FeNi3ZnAl3 (P4mm)

The starting structure is that of NiAl (Pm-3m), with 1/4 of the Ni replaced by Fe and 1/4 of the Al replaced by Zn in one ordered arrangement.

How was it computed?
VASP relaxed the cell in PBE, with PBE PAW potentials (Al, Fe, Ni, Zn), a 450 eV cutoff, Gaussian smearing of 0.1 eV. A copy was also relaxed with the machine-learned potential SevenNet-0.

Computing times, on virtual CPUs of a shared server
Method | k-points | Work | Runs | Total CPU time
PBE (VASP) | 3×7×1 or 12×12×3 | 5 cells of 8 to 40 atoms, relaxed, some with phonons and elastic constants | 112 | 60 h
SevenNet-0 | n/a | 5 cells of 8 to 40 atoms, relaxed, some with phonons and elastic constants | 93 | 2.6 min
This crystal was computed as one of a series. A total includes any relaxation, mostly from another method's geometry, and further runs for band edges, spin states, other properties or references, whose cells and meshes can differ.

The properties listed below are for a state with no moment on Fe or Ni. The density of states is a broadened average over interpolated bands, and can be 20% or more from the value at the Fermi level itself.

Where are the atoms?
data_FeNi3ZnAl3
_symmetry_space_group_name_H-M 'P4mm'
_symmetry_Int_Tables_number 99
_cell_length_a 2.923
_cell_length_b 2.923
_cell_length_c 11.244
_cell_angle_alpha 90
_cell_angle_beta 90
_cell_angle_gamma 90
loop_
_atom_site_label
_atom_site_fract_x
_atom_site_fract_y
_atom_site_fract_z
Al1 0.5 0.5 0.1214
Al2 0.5 0.5 0.624
Al3 0.5 0.5 0.8796
Fe1 0 0 0.9994
Ni1 0 0 0.2484
Ni2 0 0 0.504
Ni3 0 0 0.7482
Zn1 0.5 0.5 0.375

What does the calculation predict?
Property | PBE | SevenNet-0
Formation energy (eV/atom) | −0.488 | −0.503
Volume per atom (Å³) | 12.01 | 11.96
Bulk modulus (GPa) | 161 | 174
Density of states at E_F (states/eV per atom) | 0.59 | n/a
Shear modulus (GPa) | 77 | 50
Debye temperature from elasticity (K) | 497 | 405
Highest phonon at Γ (cm⁻¹) | 369 | 332

It has no band gap in PBE, and the states at the Fermi level are mainly Ni d and Fe d.

What is known of its stability?
At 0 K, PBE finds no imaginary vibration at the zone centre.